Relaxed structures: LaBr2

Biaxial strain was applied to a sheet of LaBr2 in its plane. Positive strain is tensile. Only the atoms relaxed in the strained cells.

A sheet of LaBr2, relaxed in PBE (GPAW):
3
Lattice="4.1475 0 0 -2.0738 3.5919 0 0 0 16.8277" pbc="T T F"
Br 0 2.395 6.507
La 0 0 8.414
Br 0 2.395 10.321

A sheet of LaBr2, +1% biaxial strain in its plane, relaxed in PBE (GPAW):
3
Lattice="4.1891 0 0 -2.0945 3.6278 0 0 0 16.8277" pbc="T T F"
Br 0 2.419 6.526
La 0 0 8.414
Br 0 2.419 10.302

A sheet of LaBr2, +2% biaxial strain in its plane, relaxed in PBE (GPAW):
3
Lattice="4.2305 0 0 -2.1153 3.6638 0 0 0 16.8277" pbc="T T F"
Br 0 2.443 6.545
La 0 0 8.414
Br 0 2.443 10.283

A sheet of LaBr2, +4% biaxial strain in its plane, relaxed in PBE (GPAW):
3
Lattice="4.3135 0 0 -2.1567 3.7356 0 0 0 16.8277" pbc="T T F"
Br 0 2.49 6.578
La 0 0 8.414
Br 0 2.49 10.249
